Relaxed structures: ScAlO3

Films of ScAlO3 were cut with (001) or (100) faces. Each has the bulk's composition, and bare surfaces. Indices refer to the conventional cell of the ordered crystal (C2/m). The in-plane lattice was held at the bulk's, and all atoms relaxed.

The (100) surface of ScAlO3 (C2/m), 12.5 Å film, relaxed in PBE (Quantum ESPRESSO):
20
Lattice="3.1373 0 0 0 5.8899 0 0 0 23.508" pbc="T T F"
O 1.569 1.403 6.631
O 1.569 4.127 6.597
Sc 0 2.771 6.862
Al 1.569 5.702 7.445
O 0 5.679 8.388
O 0 2.795 8.912
Al 1.569 2.743 9.816
Sc 0 5.732 10.509
O 1.569 1.156 10.589
O 1.569 4.249 10.78
O 0 5.56 12.728
O 0 2.763 12.919
Sc 1.569 4.076 12.999
Al 0 1.176 13.692
O 1.569 1.123 14.596
O 1.569 4.13 15.12
Al 0 4.107 16.063
Sc 1.569 1.148 16.646
O 0 2.516 16.877
O 0 5.682 16.911
